Trigonal Fe6CdSi from first principles

This crystal was built from Fe6AlSi (R-3m; itself made from Fe3Si by substitution) by replacing Al by Cd.

r2SCAN: meta-GGA DFT (VASP), gave the structure
PBEsol: plane-wave DFT (VASP), relaxed for itself
PET-OMat-S: machine-learned potential, relaxed for itself

Computing times, on virtual CPUs of a shared Intel Xeon server
Method | k-points | One run
r2SCAN (VASP) | 12×12×12 | 6.1 min on 16 CPUs
PBEsol (VASP) | 12×12×12 | 2.1 min on 12 CPUs
PET-OMat-S | n/a | under 1 s on 1 CPU
One run is the wall time to compute the 8-atom cell from scratch, at fixed geometry with those k-points, plus any analysis of its bands, orbitals and charges, which differs between methods.

r2SCAN tends to overstate a metal's moments. The density of states is a broadened average over interpolated bands, and can be 20% or more from the value at the Fermi level itself. The spins were started parallel, and another order may lie lower.

The crystal is trigonal (R-3m). Its primitive cell in fractional coordinates:
a, b, c = 4.164, 4.164, 7.133 Å; α, β, γ = 90°, 106.97°, 120°
Cd 0 0 0
Si 0 0.5 0.5
Fe 0.2603 0.1301 0.3904
Fe 0.7694 0.3847 0.1541
Fe 0.502 0.751 0.2531
Fe 0.2306 0.6153 0.8459
Fe 0.7397 0.8699 0.6096
Fe 0.498 0.249 0.7469

At 0 K, PET-OMat-S finds a vibration that is very soft or unstable. In r2SCAN it is unstable against its elements.

Property | r2SCAN | PBEsol | PET-OMat-S
Formation energy (eV/atom) | 0.083 | 0.018 | 0.040
Spin moment per atom (μB) | 1.89 | 1.49 | n/a
Volume per atom (Å³) | 12.60 | 11.82 | 12.27
Bulk modulus (GPa) | n/a | n/a | 51
Density of states at E_F (states/eV per atom) | 0.60 | 0.88 | n/a

It has no band gap in r2SCAN, and the states at the Fermi level are mainly Fe d.